Crystal record: Mo4S4Se3Te (P3m1)

The starting structure is that of MoSe2 (P6_3/mmc), with 1/2 of the Se replaced by S and 1/8 of the Se replaced by Te in one ordered arrangement.

Structure relaxed by PBE+D3(BJ) in the program GPAW. Relaxed separately: the machine-learned potential PET-OMAD-S+D3(BJ).

Computing times, on virtual CPUs of a shared server
Method | k-points | One run
PBE+D3(BJ) (GPAW) | 10×10×1 | 4.2 min on 2 CPUs
TASK (GPAW) | 10×10×1 | 3 min on 2 CPUs
PET-OMAD-S+D3(BJ) | n/a | under 1 s on 1 CPU
One run is the wall time to compute the 12-atom cell from scratch, at fixed geometry with those k-points, plus any analysis of its bands, orbitals and charges, which differs between methods.

The formation energy's elemental references include the S8 molecule.

data_Mo4S4Se3Te
_symmetry_space_group_name_H-M 'P3m1'
_symmetry_Int_Tables_number 156
_cell_length_a 3.236
_cell_length_b 3.236
_cell_length_c 25
_cell_angle_alpha 90
_cell_angle_beta 90
_cell_angle_gamma 120
loop_
_atom_site_label
_atom_site_fract_x
_atom_site_fract_y
_atom_site_fract_z
S1 0.6667 0.3333 0.552
S2 0.3333 0.6667 0.9438
S3 0.6667 0.3333 0.1906
S4 0.3333 0.6667 0.4374
Se1 0.3333 0.6667 0.8147
Se2 0.6667 0.3333 0.0617
Se3 0.3333 0.6667 0.3086
Mo1 0.3333 0.6667 0.6122
Mo2 0.6667 0.3333 0.8828
Mo3 0.3333 0.6667 0.1297
Mo4 0.6667 0.3333 0.3766
Te1 0.6667 0.3333 0.6899

At 0 K, PET-OMAD-S+D3(BJ) finds no imaginary vibration in a supercell of 48 atoms.

Formation energy (eV/atom): PBE+D3(BJ) gives −0.775, PET-OMAD-S+D3(BJ) gives −0.817
Volume per atom (Å³): PBE+D3(BJ) gives 18.90, PET-OMAD-S+D3(BJ) gives 17.91
Bulk modulus (GPa): PET-OMAD-S+D3(BJ) gives 75

It has no band gap in PBE+D3(BJ). The tight-binding model GFN1-xTB disagrees on the bulk modulus, giving 52 GPa.